Relaxed structures: AlTa2W5

In AlTa2W5, a fraction x of the Ta atoms was replaced by Nb. Every composition used one cell of 8 atoms with 2 of these sites, and the atoms and the lattice relaxed.

AlTaNbW5 (Pm), relaxed in PBEsol:
{"group": "Pm", "cell": {"a": 5.478, "b": 4.481, "c": 5.487, "beta": 108.13}, "sites": [["Al", "1a", 0.4944, 0, 0.489], ["Nb", "1b", 0.7421, 0.5, 0.2563], ["Ta", "1b", 0.7575, 0.5, 0.7597], ["W", "1a", 0.0004, 0, 0.5059], ["W", "1a", 0.0106, 0, 0.0102], ["W", "1a", 0.5028, 0, 0.9937], ["W", "1b", 0.2376, 0.5, 0.2411], ["W", "1b", 0.2546, 0.5, 0.744]]}

AlTaNbW5 (Pm), relaxed in HSE06:
{"group": "Pm", "cell": {"a": 5.503, "b": 4.499, "c": 5.512, "beta": 108.41}, "sites": [["Al", "1a", 0.4945, 0, 0.4882], ["Nb", "1b", 0.7414, 0.5, 0.2565], ["Ta", "1b", 0.7579, 0.5, 0.7605], ["W", "1a", 0.0009, 0, 0.5067], ["W", "1a", 0.0103, 0, 0.0102], ["W", "1a", 0.5029, 0, 0.9938], ["W", "1b", 0.2373, 0.5, 0.2409], ["W", "1b", 0.2549, 0.5, 0.7432]]}

AlNb2W5 (Pm), relaxed in PBEsol:
{"group": "Pm", "cell": {"a": 5.478, "b": 4.484, "c": 5.48, "beta": 108.16}, "sites": [["Al", "1a", 0.4912, 0, 0.4966], ["Nb", "1b", 0.2567, 0.5, 0.7423], ["Nb", "1b", 0.7595, 0.5, 0.7571], ["W", "1a", 0.0084, 0, 0.0087], ["W", "1a", 0.5042, 0, 0.0022], ["W", "1a", 0.9952, 0, 0.5006], ["W", "1b", 0.2408, 0.5, 0.2376], ["W", "1b", 0.744, 0.5, 0.2549]]}

AlNb2W5 (Pm), relaxed in HSE06:
{"group": "Pm", "cell": {"a": 5.502, "b": 4.504, "c": 5.503, "beta": 108.51}, "sites": [["Al", "1a", 0.4911, 0, 0.4972], ["Nb", "1b", 0.2567, 0.5, 0.7413], ["Nb", "1b", 0.7604, 0.5, 0.7576], ["W", "1a", 0.0078, 0, 0.008], ["W", "1a", 0.5049, 0, 0.0028], ["W", "1a", 0.9956, 0, 0.5007], ["W", "1b", 0.2406, 0.5, 0.2372], ["W", "1b", 0.7429, 0.5, 0.2551]]}
